Crystal record: PdCuZnAl (F-43m)

The starting structure is a calculated one from the Open Quantum Materials Database.

Method
r2SCAN: meta-GGA DFT (our DFT code), gave the structure
HSE06: hybrid DFT (our DFT code), relaxed for itself
PBEsol: plane-wave DFT (our DFT code), relaxed for itself
PET-OMat-S: machine-learned potential, relaxed for itself

Computing times, on virtual CPUs of a shared AMD EPYC server
Method | k-points | One run
r2SCAN (our DFT code) | 11×11×11 | 29 s on 1 CPU
r2SCAN (GPAW) | 11×11×11 | not given
PBEsol (our DFT code) | 11×11×11 | 21 s on 1 CPU
mBEEF (VASP) | 11×11×11 | not given
r2SCAN+rVV10 (our DFT code) | 11×11×11 | 16 s on 1 CPU
HSE06 (our DFT code) | 9×9×9 | 28 s on 4 CPUs
PET-OMat-S | n/a | under 1 s on 1 CPU
One run is the wall time to compute the 4-atom cell from scratch, at fixed geometry with those k-points, plus any analysis of its bands, orbitals and charges, which differs between methods.

The Fermi velocity is from interpolated bands, which at times puts it 10 to 20% too low. HSE06 tends to make a metal's bands too wide and its moments too large, so a GGA is often nearer to measurement. The density of states is a broadened average over interpolated bands, and can be 20% or more from the value at the Fermi level itself.

Properties
Property | r2SCAN | HSE06 | PBEsol | PET-OMat-S
Formation energy (eV/atom) | −0.468 | −0.547 | −0.461 | −0.444
Volume per atom (Å³) | 13.44 | 13.72 | 13.31 | 13.85
Bulk modulus (GPa) | n/a | 136 | 152 | 132
Density of states at E_F (states/eV per atom) | 0.26 | 0.23 | 0.27 | n/a
Shear modulus (GPa) | n/a | 43 | 38 | 34
Highest phonon at Γ (cm⁻¹) | n/a | 257 | 269 | 252
Mean Fermi velocity (10⁵ m/s) | 12.2 | 14.0 | 11.7 | n/a

It has no band gap in r2SCAN. It has none in HSE06 either.

Stability
At 0 K, PBEsol finds no imaginary vibration at the zone centre.

Structure
The crystal is cubic (F-43m). Its primitive cell in POSCAR format:
PdCuZnAl
1.0
0 2.9959 2.9959
2.9959 0 2.9959
2.9959 2.9959 0
Al Cu Zn Pd
1 1 1 1
Direct
0.25 0.25 0.25
0.5 0.5 0.5
0.75 0.75 0.75
0 0 0